Relaxed structures: ScMn6Sn6

In ScMn6Sn6, one Sn atom in 18 (site 3 of 3) was replaced by Ge, In or Sb. All runs used one cell of 39 atoms, in which the atoms and the lattice relaxed.

ScMn6Sn6 (P6/mmm), spin-polarized, relaxed in PBEsol:
{"group": "P6/mmm", "cell": {"a": 5.327, "c": 8.795}, "sites": [["Mn", "6i", 0, 0.5, 0.2476], ["Sc", "1a", 0, 0, 0], ["Sn", "2c", "1/3", "2/3", 0], ["Sn", "2d", "1/3", "2/3", 0.5], ["Sn", "2e", 0, 0, 0.3273]]}

ScMn6Sn6 (P6/mmm), spin-polarized, relaxed in r2SCAN (doubtful):
{"group": "P6/mmm", "cell": {"a": 5.605, "c": 9.096}, "sites": [["Mn", "6i", 0, 0.5, 0.2466], ["Sc", "1a", 0, 0, 0], ["Sn", "2c", "1/3", "2/3", 0], ["Sn", "2d", "1/3", "2/3", 0.5], ["Sn", "2e", 0, 0, 0.3287]]}

Ge substituting for Sn (site 3 of 3) in ScMn6Sn6 (P6/mmm), 1 in 18, spin-polarized, relaxed in PBEsol:
{"group": "P6mm", "cell": {"a": 9.194, "c": 8.783}, "sites": [["Ge", "1a", 0, 0, 0.3206], ["Mn", "3c", 0, 0.5, 0.248], ["Mn", "3c", 0, 0.5, 0.7521], ["Mn", "6e", 0.163, 0.3261, 0.2488], ["Mn", "6e", 0.1667, 0.3334, 0.7525], ["Sc", "1a", 0, 0, 0.0083], ["Sc", "2b", "1/3", "2/3", 0.9979], ["Sn", "1a", 0, 0, 0.6719], ["Sn", "2b", "1/3", "2/3", 0.3255], ["Sn", "2b", "1/3", "2/3", 0.6709], ["Sn", "6d", 0, 0.3323, 0.5001], ["Sn", "6d", 0, 0.3334, 0.0003]]}

Ge substituting for Sn (site 3 of 3) in ScMn6Sn6 (P6/mmm), 1 in 18, spin-polarized, relaxed in r2SCAN (doubtful):
{"group": "P6mm", "cell": {"a": 9.668, "c": 9.081}, "sites": [["Ge", "1a", 0, 0, 0.6796], ["Mn", "3c", 0, 0.5, 0.2469], ["Mn", "3c", 0, 0.5, 0.7533], ["Mn", "6e", 0.1632, 0.3264, 0.7523], ["Mn", "6e", 0.1664, 0.3327, 0.247], ["Sc", "1a", 0, 0, 0.9892], ["Sc", "2b", "1/3", "2/3", 0.0014], ["Sn", "1a", 0, 0, 0.3278], ["Sn", "2b", "1/3", "2/3", 0.33], ["Sn", "2b", "1/3", "2/3", 0.6725], ["Sn", "6d", 0, 0.3322, 0.4995], ["Sn", "6d", 0, 0.3332, 0.0002]]}

In substituting for Sn (site 3 of 3) in ScMn6Sn6 (P6/mmm), 1 in 18, spin-polarized, relaxed in PBEsol:
{"group": "P6mm", "cell": {"a": 9.232, "c": 8.798}, "sites": [["In", "1a", 0, 0, 0.6691], ["Mn", "3c", 0, 0.5, 0.2485], ["Mn", "3c", 0, 0.5, 0.7525], ["Mn", "6e", 0.167, 0.334, 0.2476], ["Mn", "6e", 0.1674, 0.3349, 0.7536], ["Sc", "1a", 0, 0, 0.9928], ["Sc", "2b", "1/3", "2/3", 0], ["Sn", "1a", 0, 0, 0.3204], ["Sn", "2b", "1/3", "2/3", 0.3275], ["Sn", "2b", "1/3", "2/3", 0.6727], ["Sn", "6d", 0, 0.332, 0.5008], ["Sn", "6d", 0, 0.3335, 0.0003]]}

In substituting for Sn (site 3 of 3) in ScMn6Sn6 (P6/mmm), 1 in 18, spin-polarized, relaxed in r2SCAN (doubtful):
{"group": "P6mm", "cell": {"a": 9.719, "c": 9.114}, "sites": [["In", "1a", 0, 0, 0.6677], ["Mn", "3c", 0, 0.5, 0.2487], ["Mn", "3c", 0, 0.5, 0.7525], ["Mn", "6e", 0.1671, 0.3341, 0.755], ["Mn", "6e", 0.1672, 0.3344, 0.2456], ["Sc", "1a", 0, 0, 0.9958], ["Sc", "2b", "1/3", "2/3", 0.9998], ["Sn", "1a", 0, 0, 0.3247], ["Sn", "2b", "1/3", "2/3", 0.3291], ["Sn", "2b", "1/3", "2/3", 0.6708], ["Sn", "6d", 0, 0.3311, 0.5005], ["Sn", "6d", 0, 0.3343, 0.0004]]}

Sb substituting for Sn (site 3 of 3) in ScMn6Sn6 (P6/mmm), 1 in 18, spin-polarized, relaxed in PBEsol:
{"group": "P6mm", "cell": {"a": 9.219, "c": 8.804}, "sites": [["Mn", "3c", 0, 0.5, 0.2474], ["Mn", "3c", 0, 0.5, 0.7525], ["Mn", "6e", 0.1661, 0.3323, 0.2481], ["Mn", "6e", 0.1665, 0.333, 0.7517], ["Sb", "1a", 0, 0, 0.3262], ["Sc", "1a", 0, 0, 0.0017], ["Sc", "2b", "1/3", "2/3", 0.9998], ["Sn", "1a", 0, 0, 0.6742], ["Sn", "2b", "1/3", "2/3", 0.3272], ["Sn", "2b", "1/3", "2/3", 0.6725], ["Sn", "6d", 0, 0.3332, 0.9997], ["Sn", "6d", 0, 0.3344, 0.5004]]}

Sb substituting for Sn (site 3 of 3) in ScMn6Sn6 (P6/mmm), 1 in 18, spin-polarized, relaxed in r2SCAN (doubtful):
{"group": "P6mm", "cell": {"a": 9.69, "c": 9.08}, "sites": [["Mn", "3c", 0, 0.5, 0.2455], ["Mn", "3c", 0, 0.5, 0.7546], ["Mn", "6e", 0.1654, 0.3308, 0.7521], ["Mn", "6e", 0.1663, 0.3326, 0.2481], ["Sb", "1a", 0, 0, 0.6742], ["Sc", "1a", 0, 0, 0.9951], ["Sc", "2b", "1/3", "2/3", 0.001], ["Sn", "1a", 0, 0, 0.3225], ["Sn", "2b", "1/3", "2/3", 0.3294], ["Sn", "2b", "1/3", "2/3", 0.6726], ["Sn", "6d", 0, 0.3325, 0.9998], ["Sn", "6d", 0, 0.3344, 0.5003]]}
